Crystal record: CaZn3Cu2 (Cmmm)

CaZn3Cu2 was derived from CaCu5 (P6/mmm) by replacing 60% of the Cu by Zn in an ordered pattern.

VASP relaxed the cell in PBEsol, with PBE PAW potentials (Ca_sv, Cu, Zn), a 500 eV cutoff, Gaussian smearing of 0.1 eV. A copy was also relaxed with the machine-learned potential MACE-MPA-0.

Computing times, on virtual CPUs of a shared server
Method | k-points | One run
PBEsol (VASP) | 8×8×9 | 4 min on 1 CPU
MS2 (VASP) | 8×8×9 | 5.2 min on 6 CPUs
MACE-MPA-0 | n/a | under 1 s on 1 CPU
One run is the wall time to compute the 6-atom cell from scratch, at fixed geometry with those k-points, plus any analysis of its bands, orbitals and charges, which differs between methods.

The density of states is a broadened average over interpolated bands, and can be 20% or more from the value at the Fermi level itself.

The crystal is orthorhombic (Cmmm). Its primitive cell in extended XYZ format, in Å:
6
Lattice="5.0911 0 0 -2.5456 4.5357 0 0 0 4.1195" pbc="T T T"
Ca 0 0 0
Zn 0 2.951 0
Zn 2.546 1.584 0
Zn 2.546 0 2.06
Cu 1.273 2.268 2.06
Cu -1.273 2.268 2.06

At 0 K, MACE-MPA-0 finds no imaginary vibration in a supercell of 48 atoms.

Property | Method and value
Formation energy (eV/atom) | PBEsol gives −0.209, MACE-MPA-0 gives −0.217
Volume per atom (Å³) | PBEsol gives 15.85, MACE-MPA-0 gives 16.79
Bulk modulus (GPa) | MACE-MPA-0 gives 65
Density of states within 0.4 eV of E_F (states/eV per atom) | PBEsol gives 0.40

It has no band gap in PBEsol.